Relaxed structures: Ag3Cu

Films of Ag3Cu with (100) faces were cut to different thicknesses. Each has the bulk's composition, and bare surfaces. Indices refer to the conventional cell of the ordered crystal (P4/nmm). On the cubic axes of the simpler crystal in which Cu and Ag aren't told apart, (100) is of the type {110}. The in-plane lattice was held at the bulk's, and all atoms relaxed.

Ag3Cu (P4/nmm), relaxed in PBEsol:
{"group": "P4/nmm", "origin": 2, "cell": {"a": 2.846, "c": 15.133}, "sites": [["Ag", "2c", 0.25, 0.25, 0.162], ["Ag", "2c", 0.25, 0.25, 0.4324], ["Ag", "2c", 0.25, 0.25, 0.7027], ["Cu", "2c", 0.25, 0.25, 0.9535]]}

The (100) surface of Ag3Cu (P4/nmm), 4.3 Å film, relaxed in r2SCAN:
12
Lattice="2.8837 0 0 0 15.2116 0 0 0 15.8463" pbc="T T F"
Ag 1.442 12.791 6.416
Ag 1.442 4.513 6.549
Ag 1.442 8.737 6.549
Cu 1.442 0.583 6.67
Ag 0 2.43 7.923
Ag 0 6.623 7.923
Ag 0 10.816 7.923
Cu 0 14.343 7.923
Cu 1.442 0.583 9.176
Ag 1.442 4.513 9.297
Ag 1.442 8.737 9.297
Ag 1.442 12.791 9.431

The (100) surface of Ag3Cu (P4/nmm), 4.3 Å film, relaxed in PBEsol:
12
Lattice="2.8462 0 0 0 15.1326 0 0 0 15.8463" pbc="T T F"
Ag 1.423 12.696 6.447
Ag 1.423 4.508 6.562
Ag 1.423 8.671 6.561
Cu 1.423 0.608 6.67
Ag 0 2.446 7.923
Ag 0 6.588 7.923
Ag 0 10.729 7.923
Cu 0 14.273 7.923
Cu 1.423 0.608 9.176
Ag 1.423 4.508 9.285
Ag 1.423 8.671 9.285
Ag 1.423 12.696 9.399

The (100) surface of Ag3Cu (P4/nmm), 5.7 Å film, relaxed in r2SCAN:
16
Lattice="2.8837 0 0 0 15.2116 0 0 0 17.2694" pbc="T T F"
Ag 1.442 4.672 6.253
Ag 1.442 12.749 6.603
Cu 1.442 0.173 6.677
Ag 1.442 9.057 6.859
Ag 0 2.364 7.138
Ag 0 6.708 7.628
Ag 0 11.009 8.284
Cu 0 14.219 8.276
Cu 1.442 0.992 8.993
Ag 1.442 4.203 8.986
Ag 1.442 8.504 9.642
Ag 1.442 12.848 10.131
Ag 0 6.155 10.411
Cu 0 15.039 10.593
Ag 0 2.462 10.666
Ag 0 10.54 11.016

The (100) surface of Ag3Cu (P4/nmm), 5.7 Å film, relaxed in PBEsol:
16
Lattice="2.8462 0 0 0 15.1326 0 0 0 17.2694" pbc="T T F"
Ag 1.423 4.659 6.273
Ag 1.423 12.672 6.637
Cu 1.423 0.177 6.679
Ag 1.423 9.003 6.872
Ag 0 2.371 7.16
Ag 0 6.672 7.654
Ag 0 10.935 8.297
Cu 0 14.138 8.286
Cu 1.423 0.995 8.983
Ag 1.423 4.197 8.973
Ag 1.423 8.46 9.615
Ag 1.423 12.762 10.11
Ag 0 6.13 10.398
Ag 0 2.461 10.633
Cu 0 14.956 10.59
Ag 0 10.474 10.996

The (100) surface of Ag3Cu (P4/nmm), 7.1 Å film, relaxed in r2SCAN:
20
Lattice="2.8837 0 0 0 15.2116 0 0 0 18.6926" pbc="T T F"
Ag 1.442 4.616 6.527
Ag 1.442 8.55 6.471
Ag 1.442 12.949 6.462
Cu 1.442 0.533 6.773
Ag 0 10.703 7.574
Ag 0 2.502 7.797
Ag 0 6.631 7.923
Cu 0 14.375 8.133
Cu 1.442 0.81 9.346
Ag 1.442 4.517 9.346
Ag 1.442 8.837 9.346
Ag 1.442 12.423 9.346
Cu 0 14.375 10.56
Ag 0 6.631 10.77
Ag 0 2.502 10.896
Ag 0 10.703 11.119
Cu 1.442 0.533 11.92
Ag 1.442 4.616 12.165
Ag 1.442 8.55 12.222
Ag 1.442 12.949 12.23

The (100) surface of Ag3Cu (P4/nmm), 7.1 Å film, relaxed in PBEsol:
20
Lattice="2.8462 0 0 0 15.1326 0 0 0 18.6926" pbc="T T F"
Ag 1.423 8.512 6.514
Ag 1.423 12.861 6.501
Ag 1.423 4.593 6.559
Cu 1.423 0.54 6.773
Ag 0 10.64 7.63
Ag 0 2.498 7.813
Ag 0 6.592 7.937
Cu 0 14.305 8.138
Cu 1.423 0.822 9.346
Ag 1.423 4.494 9.346
Ag 1.423 8.763 9.346
Ag 1.423 12.373 9.346
Cu 0 14.305 10.554
Ag 0 6.592 10.756
Ag 0 2.498 10.879
Ag 0 10.64 11.063
Cu 1.423 0.54 11.92
Ag 1.423 4.593 12.134
Ag 1.423 8.512 12.178
Ag 1.423 12.861 12.191

The (100) surface of Ag3Cu (P4/nmm), 8.5 Å film, relaxed in r2SCAN:
24
Lattice="2.8837 0 0 0 15.2116 0 0 0 20.1157" pbc="T T F"
Ag 1.442 4.538 6.452
Ag 1.442 8.719 6.471
Ag 1.442 12.911 6.548
Cu 1.442 0.441 6.76
Ag 0 2.442 7.715
Ag 0 6.641 7.746
Ag 0 10.738 7.809
Cu 0 14.376 8.192
Ag 1.442 4.634 9.258
Ag 1.442 8.629 9.344
Cu 1.442 0.772 9.374
Ag 1.442 12.569 9.488
Ag 0 2.642 10.628
Cu 0 14.439 10.742
Ag 0 6.583 10.771
Ag 0 10.577 10.858
Cu 1.442 0.836 11.924
Ag 1.442 4.474 12.307
Ag 1.442 8.571 12.37
Ag 1.442 12.769 12.4
Cu 0 14.771 13.356
Ag 0 2.301 13.568
Ag 0 6.493 13.644
Ag 0 10.674 13.664

The (100) surface of Ag3Cu (P4/nmm), 8.5 Å film, relaxed in PBEsol:
24
Lattice="2.8462 0 0 0 15.1326 0 0 0 20.1157" pbc="T T F"
Ag 1.423 4.533 6.489
Ag 1.423 8.665 6.515
Ag 1.423 12.828 6.591
Cu 1.423 0.45 6.784
Ag 0 2.453 7.742
Ag 0 6.611 7.782
Ag 0 10.67 7.835
Cu 0 14.291 8.216
Ag 1.423 4.616 9.263
Cu 1.423 0.787 9.379
Ag 1.423 8.584 9.353
Ag 1.423 12.484 9.493
Ag 0 2.648 10.623
Cu 0 14.345 10.737
Ag 0 6.548 10.763
Ag 0 10.516 10.853
Cu 1.423 0.841 11.9
Ag 1.423 4.463 12.281
Ag 1.423 8.522 12.334
Ag 1.423 12.68 12.373
Cu 0 14.683 13.332
Ag 0 2.305 13.525
Ag 0 6.468 13.6
Ag 0 10.6 13.626
